Relaxed structures: MgAg2Cu

Films of MgAg2Cu with (110) faces were cut to different thicknesses. Each has the bulk's composition, and bare surfaces. The in-plane lattice was held at the bulk's, and all atoms relaxed.

MgAg2Cu (Fm-3m), relaxed in PBEsol:
{"group": "Fm-3m", "cell": {"a": 6.291}, "sites": [["Ag", "8c", 0.25, 0.25, 0.25], ["Cu", "4b", 0, 0, 0.5], ["Mg", "4a", 0, 0, 0]]}

The (110) surface of MgAg2Cu (Fm-3m), 4.4 Å film, relaxed in r2SCAN:
8
Lattice="4.4801 0 0 0 6.3358 0 0 0 15.2247" pbc="T T F"
Ag 0 1.434 6.359
Ag 0 4.902 6.359
Mg 2.24 3.168 6.453
Cu 2.24 0 6.866
Cu 0 3.168 8.359
Mg 0 0 8.772
Ag 2.24 1.734 8.866
Ag 2.24 4.602 8.866

The (110) surface of MgAg2Cu (Fm-3m), 4.4 Å film, relaxed in PBEsol:
8
Lattice="4.4484 0 0 0 6.2909 0 0 0 15.2247" pbc="T T F"
Ag 0 1.424 6.426
Mg 2.224 3.145 6.404
Ag 0 4.867 6.426
Cu 2.224 0 6.818
Cu 0 3.145 8.407
Mg 0 0 8.82
Ag 2.224 1.721 8.798
Ag 2.224 4.57 8.798

The (110) surface of MgAg2Cu (Fm-3m), 6.7 Å film, relaxed in r2SCAN:
12
Lattice="4.4801 0 0 0 6.3358 0 0 0 17.4493" pbc="T T F"
Mg 2.24 3.168 6.311
Ag 0 1.532 6.523
Ag 0 4.804 6.523
Cu 2.24 0 6.695
Mg 0 0 8.725
Ag 2.24 1.7 8.725
Cu 0 3.168 8.725
Ag 2.24 4.636 8.725
Cu 2.24 0 10.754
Ag 0 1.532 10.926
Ag 0 4.804 10.926
Mg 2.24 3.168 11.138

The (110) surface of MgAg2Cu (Fm-3m), 6.7 Å film, relaxed in PBEsol:
12
Lattice="4.4484 0 0 0 6.2909 0 0 0 17.4493" pbc="T T F"
Mg 2.224 3.145 6.318
Ag 0 1.519 6.544
Ag 0 4.772 6.544
Cu 2.224 0 6.699
Mg 0 0 8.725
Ag 2.224 1.688 8.725
Cu 0 3.145 8.725
Ag 2.224 4.603 8.725
Cu 2.224 0 10.75
Ag 0 1.519 10.906
Ag 0 4.772 10.906
Mg 2.224 3.145 11.131

The (110) surface of MgAg2Cu (Fm-3m), 8.9 Å film, relaxed in r2SCAN:
16
Lattice="4.4801 0 0 0 6.3358 0 0 0 19.674" pbc="T T F"
Mg 2.24 3.168 6.256
Cu 2.24 0 6.633
Ag 0 1.549 6.556
Ag 0 4.787 6.556
Ag 2.24 1.657 8.668
Ag 2.24 4.679 8.668
Mg 0 0 8.771
Cu 0 3.168 8.807
Cu 2.24 0 10.867
Mg 2.24 3.168 10.903
Ag 0 1.511 11.006
Ag 0 4.825 11.006
Cu 0 3.168 13.041
Ag 2.24 1.619 13.118
Ag 2.24 4.717 13.118
Mg 0 0 13.418

The (110) surface of MgAg2Cu (Fm-3m), 8.9 Å film, relaxed in PBEsol:
16
Lattice="4.4484 0 0 0 6.2909 0 0 0 19.674" pbc="T T F"
Mg 2.224 3.145 6.244
Cu 2.224 0 6.625
Ag 0 1.534 6.597
Ag 0 4.757 6.597
Ag 2.224 1.647 8.65
Ag 2.224 4.644 8.65
Mg 0 0 8.802
Cu 0 3.145 8.829
Cu 2.224 0 10.845
Mg 2.224 3.145 10.872
Ag 0 1.498 11.024
Ag 0 4.793 11.024
Cu 0 3.145 13.049
Ag 2.224 1.611 13.077
Ag 2.224 4.68 13.077
Mg 0 0 13.43

The (110) surface of MgAg2Cu (Fm-3m), 11.1 Å film, relaxed in r2SCAN:
20
Lattice="4.4801 0 0 0 6.3358 0 0 0 21.8987" pbc="T T F"
Mg 2.24 3.168 6.32
Ag 0 1.515 6.506
Ag 0 4.821 6.506
Cu 2.24 0 6.631
Ag 2.24 1.63 8.709
Cu 0 3.168 8.686
Ag 2.24 4.706 8.709
Mg 0 0 8.771
Cu 2.24 0 10.949
Ag 0 1.612 10.949
Mg 2.24 3.168 10.949
Ag 0 4.724 10.949
Mg 0 0 13.128
Ag 2.24 1.63 13.19
Cu 0 3.168 13.213
Ag 2.24 4.706 13.19
Cu 2.24 0 15.267
Ag 0 1.515 15.392
Ag 0 4.821 15.392
Mg 2.24 3.168 15.579

The (110) surface of MgAg2Cu (Fm-3m), 11.1 Å film, relaxed in PBEsol:
20
Lattice="4.4484 0 0 0 6.2909 0 0 0 21.8987" pbc="T T F"
Mg 2.224 3.145 6.336
Ag 0 1.5 6.544
Ag 0 4.791 6.544
Cu 2.224 0 6.65
Ag 2.224 1.622 8.719
Cu 0 3.145 8.701
Ag 2.224 4.669 8.719
Mg 0 0 8.79
Cu 2.224 0 10.949
Ag 0 1.603 10.949
Mg 2.224 3.145 10.949
Ag 0 4.688 10.949
Mg 0 0 13.108
Ag 2.224 1.622 13.18
Cu 0 3.145 13.197
Ag 2.224 4.669 13.18
Cu 2.224 0 15.248
Ag 0 1.5 15.354
Ag 0 4.791 15.354
Mg 2.224 3.145 15.563
